Relaxed structures from a DFT study of Ge on Si's site in HfSiO4 (I41/amd)

They can include metastable forms and reference structures, such as a clean host or a free molecule. Learned potentials proposed many of the starting structures, and made any amorphous part.

A periodic cell (GeHf16O64Si15, charge +1, net moment 1 μB), relaxed in HSE06:
96
Lattice="6.5812 -6.5812 5.9708 6.5812 6.5812 5.9708 -6.5812 -6.5812 5.9708" pbc="T T T"
O -1.203 -1.617 2.639
O 1.204 -1.615 2.639
Si 0 -1.629 3.733
Hf 3.326 1.642 3.76
O 3.296 -0.441 4.149
O 3.304 -2.87 4.156
O 0.002 -2.856 4.792
O 0 -0.428 4.82
Hf 0.001 -4.932 5.227
Si 3.292 -1.651 5.228
O -2.098 -4.932 5.638
O 2.101 -4.932 5.637
O 4.519 1.64 5.647
O -4.54 -4.986 5.682
O 4.544 -4.987 5.685
O 2.089 1.642 5.677
O 2.08 -1.652 6.304
O 4.507 -1.639 6.299
Si -3.294 -4.945 6.731
Si 3.296 -4.946 6.732
Hf 0 -1.65 6.716
Hf 6.583 -1.603 6.689
Si 3.308 1.642 6.731
Hf 6.582 4.827 6.687
O 6.583 -3.678 6.997
O 6.581 -6.168 7.077
O 0.001 -6.139 7.116
O 0.002 -3.724 7.12
O 6.582 0.431 7.138
O 6.582 2.836 7.14
O -3.295 -6.154 7.806
O 3.295 -6.154 7.807
O -3.311 -3.73 7.8
O 3.311 -3.73 7.801
O 3.314 0.432 7.808
O 3.324 2.858 7.804
Hf -3.28 -8.228 8.212
Hf 3.281 -8.228 8.214
Si 0.001 -4.933 8.198
Hf 3.291 -1.651 8.21
Si 6.582 1.627 8.223
Ge 6.581 -4.802 8.259
O -1.212 -8.2 8.604
O 1.213 -8.2 8.604
O -1.212 -1.655 8.62
O 1.213 -1.655 8.62
O 5.373 -1.671 8.621
O 7.792 -1.67 8.622
O -1.206 -4.937 9.279
O 1.207 -4.937 9.279
O 5.372 1.639 9.295
O 7.792 1.639 9.295
O 5.326 -4.933 9.39
O 7.837 -4.935 9.389
Si 0.001 -8.204 9.673
Hf 3.257 -4.94 9.733
Si 0.001 -1.643 9.694
Si 6.582 -1.647 9.702
Hf 3.308 1.635 9.697
Hf 9.857 1.635 9.695
O 3.28 -9.451 10.126
O 3.288 -7.022 10.12
O 3.273 -2.861 10.123
O 9.891 -2.861 10.123
O 3.291 -0.434 10.119
O 9.874 -0.434 10.119
O 0 -9.424 10.724
O 0 -7.003 10.765
O 0 -2.87 10.771
O 6.582 -2.862 10.78
O 0.001 -0.436 10.77
O 6.582 -0.431 10.774
Hf 0.002 -11.48 11.095
Si 3.291 -8.232 11.198
Hf 0.001 -4.948 11.182
Si 3.286 -1.646 11.194
Si 9.878 -1.646 11.194
Hf 6.581 -4.939 11.263
O 2.063 -4.941 11.618
O 4.494 -4.939 11.649
O 2.075 -8.22 12.269
O 4.503 -8.234 12.274
O 2.068 -1.636 12.27
O 4.496 -1.65 12.271
O 8.668 -1.65 12.271
O 11.096 -1.637 12.27
Si 3.275 -4.939 12.703
Hf 6.582 -1.635 12.672
O 6.582 -6.15 13.117
O 6.582 -3.713 13.111
O 3.269 -6.15 13.779
O 3.258 -3.723 13.775
Hf 3.292 -8.232 14.179
Si 6.582 -4.929 14.174
O 5.364 -4.925 15.245
O 7.801 -4.926 15.244

A periodic cell (GeHf16O64Si15, charge +2), relaxed in HSE06:
96
Lattice="6.5812 -6.5812 5.9708 6.5812 6.5812 5.9708 -6.5812 -6.5812 5.9708" pbc="T T T"
O 1.181 -1.595 2.649
O -1.236 -1.744 2.693
Si -0.013 -1.645 3.757
Hf 3.431 1.633 3.795
O 3.274 -2.859 4.121
O 3.291 -0.435 4.168
O 0.022 -2.86 4.827
O -0.005 -0.429 4.837
Hf 0.005 -4.931 5.225
Si 3.277 -1.661 5.223
O -2.141 -4.93 5.633
O 2.075 -4.917 5.621
O 4.504 -4.946 5.604
O 2.149 1.629 5.72
O 4.573 1.644 5.671
O -4.66 -5.04 5.827
O 2.079 -1.664 6.326
O 4.502 -1.645 6.279
Si -3.32 -4.964 6.744
Si 3.291 -4.95 6.688
Hf 0 -1.652 6.748
Hf 6.57 -1.51 6.652
Si 3.371 1.633 6.762
Hf 6.545 4.859 6.776
O 6.554 -3.584 6.924
O -0.006 -6.128 7.109
O 0.003 -3.711 7.13
O 6.621 0.48 7.128
O 6.605 2.866 7.139
O 6.11 -6.069 7.634
O -3.252 -6.153 7.838
O 3.208 -6.171 7.755
O 3.339 -3.755 7.794
O -3.372 -3.739 7.812
O 3.355 0.423 7.83
O 3.346 2.842 7.83
Hf -3.296 -8.234 8.203
Hf 3.268 -8.249 8.208
Si 0.019 -4.923 8.187
Ge 6.973 -4.578 8.185
Hf 3.284 -1.654 8.215
Si 6.598 1.661 8.227
O -1.221 -8.167 8.583
O 1.2 -8.171 8.583
O 7.779 -1.736 8.608
O 5.365 -1.613 8.588
O -1.206 -1.589 8.662
O 1.205 -1.594 8.676
O 5.455 -5.378 8.821
O -1.159 -4.9 9.29
O 1.226 -4.918 9.273
O 5.391 1.643 9.304
O 7.808 1.651 9.286
O 7.937 -4.925 9.492
Si -0.01 -8.148 9.65
Hf 3.224 -4.974 9.639
Si 6.557 -1.671 9.68
Hf 3.326 1.625 9.704
Hf 9.864 1.643 9.667
Si -0.006 -1.571 9.761
O 3.22 -9.471 10.148
O 3.306 -7.036 10.094
O 3.294 -2.881 10.101
O 9.929 -2.865 10.124
O 3.265 -0.44 10.135
O 9.842 -0.435 10.106
O -0.013 -9.372 10.692
O 0.001 -6.949 10.745
O 6.489 -2.974 10.652
O -0.002 -2.816 10.81
O 6.59 -0.478 10.776
O -0.029 -0.381 10.907
Hf -0.046 -11.405 11.06
Si 3.286 -8.237 11.196
Hf 0.055 -4.888 11.193
Si 3.266 -1.668 11.194
Si 9.867 -1.649 11.191
Hf 6.692 -4.975 11.32
O 4.559 -4.961 11.483
O 2.125 -4.941 11.575
O 8.635 -1.708 12.241
O 4.501 -8.258 12.278
O 2.071 -8.178 12.265
O 4.491 -1.663 12.254
O 2.054 -1.644 12.286
O 11.067 -1.631 12.294
Si 3.367 -4.943 12.626
Hf 6.563 -1.62 12.669
O 6.619 -6.135 13.13
O 6.615 -3.712 13.092
O 3.347 -6.144 13.724
O 3.343 -3.732 13.711
Hf 3.299 -8.22 14.179
Si 6.616 -4.909 14.18
O 5.383 -4.905 15.223
O 7.811 -4.912 15.272

A periodic cell (GeHf16O64Si15, charge +2), relaxed in DD-RSH-CAM:
96
Lattice="6.5812 -6.5812 5.9708 6.5812 6.5812 5.9708 -6.5812 -6.5812 5.9708" pbc="T T T"
O 1.174 -1.604 2.647
O -1.227 -1.739 2.69
Si -0.012 -1.643 3.753
Hf 3.424 1.637 3.794
O 3.277 -2.851 4.124
O 3.292 -0.439 4.169
O 0.019 -2.85 4.824
O -0.001 -0.431 4.83
Hf 0.008 -4.929 5.226
Si 3.279 -1.658 5.223
O -2.15 -4.932 5.633
O 2.085 -4.919 5.623
O 4.503 -4.941 5.613
O 2.152 1.628 5.724
O 4.562 1.644 5.673
O -4.65 -5.036 5.821
O 2.087 -1.661 6.322
O 4.498 -1.645 6.278
Si -3.322 -4.961 6.742
Si 3.293 -4.949 6.692
Hf 0.001 -1.652 6.747
Hf 6.573 -1.517 6.652
Si 3.368 1.633 6.763
Hf 6.546 4.843 6.769
O 6.588 -3.587 6.924
O -0.007 -6.12 7.109
O 0.001 -3.717 7.13
O 6.616 0.48 7.131
O 6.602 2.851 7.141
O 6.117 -6.064 7.651
O 3.21 -6.163 7.758
O -3.263 -6.146 7.834
O 3.331 -3.761 7.796
O -3.36 -3.744 7.808
O 3.354 0.43 7.83
O 3.347 2.836 7.828
Hf -3.295 -8.233 8.201
Hf 3.27 -8.247 8.207
Si 0.011 -4.923 8.186
Ge 6.958 -4.584 8.19
Hf 3.284 -1.655 8.216
Si 6.599 1.653 8.228
O -1.213 -8.169 8.583
O 1.193 -8.172 8.584
O 7.774 -1.723 8.611
O 5.372 -1.623 8.593
O -1.199 -1.595 8.661
O 1.198 -1.6 8.675
O 5.458 -5.37 8.807
O -1.159 -4.904 9.287
O 1.211 -4.921 9.271
O 5.4 1.641 9.304
O 7.802 1.649 9.286
O 7.931 -4.893 9.491
Si -0.01 -8.152 9.649
Hf 3.207 -4.973 9.645
Si 6.56 -1.671 9.682
Hf 3.328 1.627 9.703
Hf 9.866 1.644 9.669
Si -0.006 -1.577 9.758
O 3.231 -9.461 10.147
O 3.301 -7.041 10.095
O 3.288 -2.872 10.104
O 9.927 -2.857 10.128
O 3.269 -0.448 10.134
O 9.849 -0.44 10.11
O -0.014 -9.369 10.688
O 0.001 -6.96 10.742
O 6.495 -2.962 10.657
O -0.003 -2.816 10.807
O 6.588 -0.485 10.777
O -0.026 -0.393 10.897
Hf -0.04 -11.406 11.054
Si 3.287 -8.235 11.195
Hf 0.045 -4.898 11.191
Si 3.267 -1.667 11.194
Si 9.869 -1.648 11.191
Hf 6.692 -4.97 11.328
O 4.547 -4.959 11.492
O 2.124 -4.942 11.578
O 8.645 -1.699 12.241
O 4.496 -8.252 12.275
O 2.079 -8.179 12.262
O 2.063 -1.651 12.284
O 4.485 -1.66 12.254
O 11.063 -1.636 12.292
Si 3.361 -4.943 12.629
Hf 6.565 -1.617 12.67
O 6.62 -6.127 13.13
O 6.616 -3.719 13.096
O 3.341 -6.137 13.725
O 3.336 -3.74 13.712
Hf 3.3 -8.221 14.18
Si 6.615 -4.909 14.18
O 5.392 -4.904 15.223
O 7.804 -4.91 15.268

A periodic cell (GeHf16O64Si15), relaxed in DD-RSH-CAM:
96
Lattice="6.5812 -6.5812 5.9708 6.5812 6.5812 5.9708 -6.5812 -6.5812 5.9708" pbc="T T T"
O -1.203 -1.63 2.656
O 1.204 -1.63 2.655
Si 0 -1.642 3.732
Hf 3.311 1.647 3.755
O 3.29 -2.848 4.15
O 3.299 -0.439 4.152
O 0 -2.852 4.802
O -0.001 -0.445 4.817
Hf 0.002 -4.938 5.226
Si 3.293 -1.644 5.224
O -4.492 -4.937 5.633
O -2.085 -4.936 5.647
O 2.085 -4.936 5.648
O 4.493 -4.936 5.635
O 2.095 1.644 5.678
O 4.505 1.644 5.652
O 2.088 -1.645 6.298
O 4.497 -1.637 6.297
Si -3.294 -4.937 6.717
Si 3.294 -4.937 6.718
Hf 0.002 -1.653 6.715
Hf 6.58 -1.628 6.697
Si 3.304 1.645 6.735
Hf 6.58 4.916 6.694
O 6.581 -6.181 7.035
O 6.583 -3.692 7.035
O 0 -6.14 7.13
O 0 -3.733 7.128
O 6.582 0.443 7.139
O 6.582 2.846 7.14
O -3.305 -6.14 7.794
O 3.307 -6.14 7.794
O -3.307 -3.733 7.793
O 3.306 -3.732 7.793
O 3.308 0.437 7.805
O 3.308 2.851 7.806
Hf -3.292 -8.224 8.21
Hf 3.293 -8.224 8.206
Si 0.001 -4.936 8.204
Ge 6.581 -4.936 8.211
Hf 3.295 -1.65 8.21
Si 6.581 1.645 8.216
O -1.206 -8.21 8.615
O 1.207 -8.21 8.616
O -1.207 -1.663 8.615
O 1.208 -1.663 8.616
O 5.378 -1.661 8.627
O 7.785 -1.66 8.626
O -1.202 -4.936 9.28
O 1.202 -4.936 9.281
O 5.379 1.645 9.292
O 7.785 1.645 9.291
O 5.336 -4.937 9.386
O 7.827 -4.939 9.385
Si 0 -8.214 9.686
Hf 3.271 -4.935 9.721
Si 0 -1.659 9.685
Si 6.582 -1.65 9.702
Hf 3.297 1.644 9.707
Hf 9.866 1.644 9.712
O 3.291 -9.429 10.121
O 3.283 -7.021 10.122
O 3.283 -2.852 10.124
O 9.88 -2.853 10.124
O 3.291 -0.443 10.122
O 9.873 -0.442 10.122
O 0.001 -9.422 10.743
O 0.001 -0.45 10.741
O 0.001 -7.013 10.77
O 0.001 -2.859 10.769
O 6.582 -2.848 10.786
O 6.581 -0.44 10.772
Hf -0.001 -11.517 11.152
Si 3.289 -8.225 11.196
Hf -0.001 -4.935 11.194
Hf 6.583 -4.934 11.237
Si 3.29 -1.647 11.197
Si 9.874 -1.647 11.195
O 2.078 -4.937 11.621
O 4.486 -4.937 11.648
O 2.085 -8.218 12.269
O 4.493 -8.227 12.271
O 2.084 -1.654 12.269
O 11.079 -1.654 12.267
O 4.494 -1.646 12.27
O 8.669 -1.645 12.269
Si 3.278 -4.936 12.705
Hf 6.583 -1.639 12.681
O 6.581 -6.145 13.113
O 6.581 -3.727 13.114
O 3.274 -6.143 13.776
O 3.273 -3.731 13.777
Hf 3.287 -8.232 14.186
Si 6.582 -4.936 14.18
O 5.372 -4.936 15.247
O 7.79 -4.936 15.248

A periodic cell (GeHf16O64Si15, charge -1, net moment 1 μB), relaxed in DD-RSH-CAM:
96
Lattice="6.5812 -6.5812 5.9708 6.5812 6.5812 5.9708 -6.5812 -6.5812 5.9708" pbc="T T T"
O -1.189 -1.63 2.622
O 1.222 -1.645 2.665
Si 0.001 -1.619 3.715
Hf 3.229 1.641 3.734
O 3.299 -0.442 4.144
O 3.307 -2.852 4.165
O -0.004 -2.833 4.791
O -0.032 -0.428 4.807
Hf 0.011 -4.924 5.224
Si 3.296 -1.64 5.225
O 4.508 -4.969 5.642
O -4.438 -4.866 5.577
O 4.493 1.638 5.644
O -2.057 -4.932 5.658
O 2.103 -4.942 5.658
O 2.086 1.648 5.675
O 2.084 -1.629 6.286
O 4.495 -1.639 6.306
Si -3.288 -4.929 6.708
Si 3.317 -4.935 6.734
Hf 6.58 -1.709 6.715
Hf -0.007 -1.642 6.691
Si 3.298 1.647 6.728
Hf 6.605 4.925 6.652
O 6.899 -6.239 6.852
O 6.575 -3.754 7.048
O 0.007 -6.134 7.133
O 0.005 -3.732 7.122
O 6.576 0.414 7.15
O 6.588 2.827 7.129
O -3.315 -6.146 7.768
O 3.309 -6.125 7.827
O -3.312 -3.736 7.794
O 3.29 -3.715 7.785
O 3.305 0.442 7.803
O 3.309 2.859 7.794
Hf -3.297 -8.227 8.207
Hf 3.31 -8.208 8.213
Ge 6.408 -5.114 8.211
Si -0.015 -4.929 8.211
Hf 3.291 -1.651 8.214
Si 6.589 1.629 8.209
O -1.204 -8.214 8.618
O 1.215 -8.208 8.626
O -1.22 -1.707 8.587
O 1.201 -1.681 8.586
O 7.782 -1.669 8.628
O 5.372 -1.67 8.651
O -1.23 -4.941 9.271
O 1.183 -4.929 9.291
O 7.787 1.648 9.298
O 5.384 1.652 9.286
O 7.766 -4.939 9.374
O 5.28 -4.621 9.565
Si -0.01 -1.692 9.65
Si 0.002 -8.22 9.693
Si 6.588 -1.644 9.713
Hf 9.876 1.64 9.725
Hf 3.31 1.659 9.702
Hf 3.282 -4.914 9.77
O 3.317 -9.412 10.102
O 3.296 -7.008 10.134
O 9.865 -2.855 10.13
O 3.24 -2.83 10.119
O 9.872 -0.452 10.118
O 3.291 -0.427 10.13
O 0.004 -9.432 10.745
O -0.03 -0.467 10.662
O -0.007 -7.025 10.775
O -0.001 -2.876 10.753
O 6.65 -2.793 10.845
O 6.587 -0.413 10.764
Hf 0.043 -11.541 11.169
Si 3.29 -8.221 11.193
Hf -0.02 -4.959 11.197
Hf 6.557 -4.895 11.222
Si 3.297 -1.639 11.195
Si 9.877 -1.647 11.198
O 2.061 -4.937 11.638
O 4.47 -4.963 11.729
O 2.081 -8.235 12.261
O 4.486 -8.227 12.271
O 2.106 -1.698 12.27
O 4.509 -1.645 12.262
O 8.688 -1.619 12.289
O 11.09 -1.641 12.258
Si 3.245 -4.946 12.741
Hf 6.594 -1.627 12.691
O 6.58 -6.152 13.121
O 6.585 -3.72 13.125
O 3.232 -6.157 13.803
O 3.256 -3.735 13.805
Hf 3.277 -8.241 14.178
Si 6.578 -4.94 14.181
O 5.366 -4.937 15.241
O 7.798 -4.936 15.236

A periodic cell (GeHf16O64Si15, charge -2), relaxed in DD-RSH-CAM:
96
Lattice="6.5812 -6.5812 5.9708 6.5812 6.5812 5.9708 -6.5812 -6.5812 5.9708" pbc="T T T"
O 0.53 0.311 0.738
O -1.198 -1.71 2.616
O 1.222 -1.625 2.667
Si -0.01 -1.606 3.705
Hf 3.182 1.642 3.735
O 3.299 -0.443 4.141
O 3.306 -2.851 4.169
O 0.008 -2.823 4.789
O -0.061 -0.426 4.811
Hf 0.021 -4.914 5.222
Si 3.296 -1.637 5.226
O -4.397 -4.781 5.547
O 4.509 -4.993 5.64
O 4.494 1.638 5.649
O -2.037 -4.928 5.664
O 2.11 -4.938 5.662
O 2.086 1.647 5.688
O 2.084 -1.62 6.285
O 4.493 -1.64 6.309
Hf 6.617 4.962 6.628
Si -3.282 -4.921 6.703
Si 3.326 -4.938 6.741
Hf 6.574 -1.775 6.723
Hf -0.011 -1.634 6.679
Si 3.302 1.646 6.73
O 6.554 -3.791 7.042
O 0.015 -6.13 7.138
O 0.014 -3.73 7.119
O 6.606 2.823 7.118
O 6.578 0.404 7.155
O -3.31 -6.151 7.748
O 3.268 -6.121 7.84
O -3.314 -3.738 7.801
O 3.298 -3.707 7.777
O 3.311 0.441 7.807
O 3.305 2.861 7.793
Hf -3.302 -8.228 8.205
Hf 3.32 -8.197 8.213
Ge 6.297 -5.289 8.22
Si -0.013 -4.923 8.218
Hf 3.286 -1.651 8.216
Si 6.595 1.629 8.2
O -1.206 -8.212 8.617
O 1.215 -8.207 8.628
O -1.233 -1.744 8.563
O 1.191 -1.678 8.577
O 7.776 -1.683 8.625
O 5.363 -1.666 8.669
O -1.235 -4.938 9.268
O 1.182 -4.915 9.299
O 5.39 1.662 9.283
O 7.79 1.654 9.299
O 7.754 -4.94 9.39
Si -0.03 -1.708 9.63
Si 0.001 -8.215 9.694
O 5.252 -4.468 9.661
Si 6.589 -1.64 9.718
Hf 9.885 1.637 9.736
Hf 3.318 1.675 9.697
Hf 3.317 -4.898 9.792
O 3.321 -9.398 10.091
O 3.307 -7.002 10.138
O 9.863 -2.855 10.138
O 3.205 -2.809 10.108
O 9.864 -0.457 10.116
O 3.279 -0.41 10.149
O -0.111 -0.472 10.609
O 0.007 -9.429 10.74
O -0.01 -7.022 10.771
O 0.003 -2.874 10.75
O 6.591 -0.396 10.756
O 6.7 -2.762 10.871
Hf 0.073 -11.555 11.188
Si 3.286 -8.218 11.191
Hf -0.021 -4.963 11.2
Hf 6.544 -4.866 11.203
Si 3.299 -1.637 11.197
Si 9.879 -1.644 11.201
O 2.063 -4.935 11.644
O 4.468 -5 11.776
O 2.077 -8.24 12.259
O 4.477 -8.234 12.271
O 2.124 -1.751 12.28
O 4.521 -1.648 12.25
O 8.696 -1.608 12.298
O 11.092 -1.624 12.259
Hf 6.604 -1.62 12.698
Si 3.231 -4.956 12.76
O 6.579 -6.159 13.13
O 6.587 -3.715 13.131
O 3.208 -6.167 13.819
O 3.253 -3.741 13.82
Hf 3.268 -8.249 14.178
Si 6.576 -4.941 14.181
O 5.356 -4.928 15.228
O 7.803 -4.942 15.232

A periodic cell (GeHf16O64Si15, charge +1, net moment 1 μB), relaxed in DD-RSH-CAM:
96
Lattice="6.5812 -6.5812 5.9708 6.5812 6.5812 5.9708 -6.5812 -6.5812 5.9708" pbc="T T T"
O -1.194 -1.631 2.638
O 1.196 -1.631 2.638
Si 0.001 -1.635 3.73
Hf 3.331 1.643 3.759
O 3.303 -2.86 4.155
O 3.294 -0.447 4.151
O 0.001 -2.849 4.795
O 0 -0.436 4.811
Hf 0.001 -4.93 5.231
Si 3.292 -1.651 5.226
O -2.106 -4.934 5.64
O 2.109 -4.934 5.639
O -4.541 -4.983 5.678
O 4.544 -4.983 5.68
O 2.099 1.64 5.68
O 4.513 1.639 5.65
O 2.089 -1.65 6.303
O 4.501 -1.637 6.295
Si -3.303 -4.944 6.724
Si 3.305 -4.944 6.724
Hf 0.001 -1.653 6.714
Hf 6.582 -1.596 6.685
Si 3.31 1.641 6.734
Hf 6.582 4.79 6.692
O 6.583 -3.674 6.987
O 6.582 -6.167 7.122
O 0.001 -6.131 7.118
O 0.001 -3.73 7.125
O 6.582 0.433 7.14
O 6.582 2.813 7.138
O -3.309 -6.144 7.802
O 3.31 -6.144 7.802
O -3.312 -3.738 7.795
O 3.313 -3.738 7.795
O 3.313 0.438 7.809
O 3.322 2.848 7.805
Hf -3.285 -8.228 8.213
Hf 3.287 -8.228 8.213
Si 0.001 -4.933 8.197
Hf 3.291 -1.653 8.211
Si 6.582 1.618 8.227
Ge 6.582 -4.748 8.284
O -1.205 -8.2 8.601
O 1.206 -8.2 8.601
O 5.381 -1.673 8.623
O 7.783 -1.673 8.623
O -1.203 -1.648 8.625
O 1.205 -1.647 8.625
O -1.198 -4.939 9.277
O 1.199 -4.939 9.277
O 5.38 1.635 9.295
O 7.785 1.635 9.295
O 5.322 -4.92 9.393
O 7.842 -4.921 9.393
Si 0.001 -8.2 9.666
Hf 3.251 -4.939 9.73
Si 0.001 -1.639 9.699
Si 6.582 -1.645 9.702
Hf 3.308 1.637 9.704
Hf 9.856 1.636 9.704
O 3.28 -9.441 10.126
O 3.289 -7.028 10.122
O 3.269 -2.854 10.126
O 9.895 -2.854 10.126
O 3.288 -0.443 10.121
O 9.876 -0.443 10.121
O 0.001 -9.413 10.717
O 0.001 -7.009 10.759
O 0.001 -2.864 10.768
O 6.582 -2.854 10.776
O 0.001 -0.443 10.782
O 6.582 -0.438 10.772
Hf 0.001 -11.468 11.078
Si 3.291 -8.232 11.197
Hf 0.001 -4.952 11.177
Si 3.283 -1.647 11.195
Si 9.882 -1.647 11.195
Hf 6.582 -4.941 11.265
O 2.07 -4.943 11.621
O 4.484 -4.941 11.651
O 2.082 -8.218 12.265
O 4.494 -8.232 12.274
O 2.07 -1.643 12.267
O 4.485 -1.649 12.27
O 8.679 -1.649 12.27
O 11.094 -1.643 12.267
Si 3.273 -4.94 12.705
Hf 6.582 -1.632 12.668
O 6.582 -6.142 13.113
O 6.582 -3.723 13.106
O 3.269 -6.143 13.78
O 3.26 -3.733 13.776
Hf 3.292 -8.234 14.182
Si 6.582 -4.929 14.168
O 5.374 -4.926 15.239
O 7.79 -4.926 15.239
